Relaxed structures: CdZnSSe

One point defect at a time was put into CdZnSSe: S vacancy; Zn vacancy; Cd vacancy. The perfect cell has 28 atoms. Its lattice was held, and the atoms relaxed.

A neutral S vacancy in CdZnSSe (R3m), 28-atom cell, relaxed in PBEsol (VASP):
{"group": "R3", "cell": {"a": 10.719, "c": 19.894}, "sites": [["Cd", "3a", 0, 0, 0.4998], ["Cd", "9b", 0.0347, 0.8561, 0.1612], ["Cd", "9b", 0.147, 0.422, 0.4946], ["S", "9b", 0.0598, 0.8048, 0.7889], ["S", "9b", 0.147, 0.4153, 0.1232], ["Se", "3a", 0, 0, 0.6336], ["Se", "9b", 0.0507, 0.8143, 0.2961], ["Se", "9b", 0.1394, 0.425, 0.6298], ["Zn", "3a", 0, 0, 0.978], ["Zn", "9b", 0.0441, 0.8048, 0.6722], ["Zn", "9b", 0.1497, 0.4319, 0.0071]]}

A neutral Cd vacancy in CdZnSSe (R3m), 28-atom cell, spin-polarized, relaxed in PBEsol (VASP):
{"group": "R3", "cell": {"a": 10.719, "c": 19.894}, "sites": [["Cd", "9b", 0.0592, 0.8113, 0.0188], ["Cd", "9b", 0.1361, 0.4176, 0.3533], ["S", "3a", 0, 0, 0.977], ["S", "9b", 0.05, 0.8116, 0.6435], ["S", "9b", 0.16, 0.4512, 0.9785], ["Se", "3a", 0, 0, 0.4813], ["Se", "9b", 0.0474, 0.8088, 0.1528], ["Se", "9b", 0.1414, 0.4275, 0.4875], ["Zn", "3a", 0, 0, 0.8605], ["Zn", "9b", 0.0452, 0.8144, 0.5266], ["Zn", "9b", 0.1437, 0.4304, 0.8644]]}
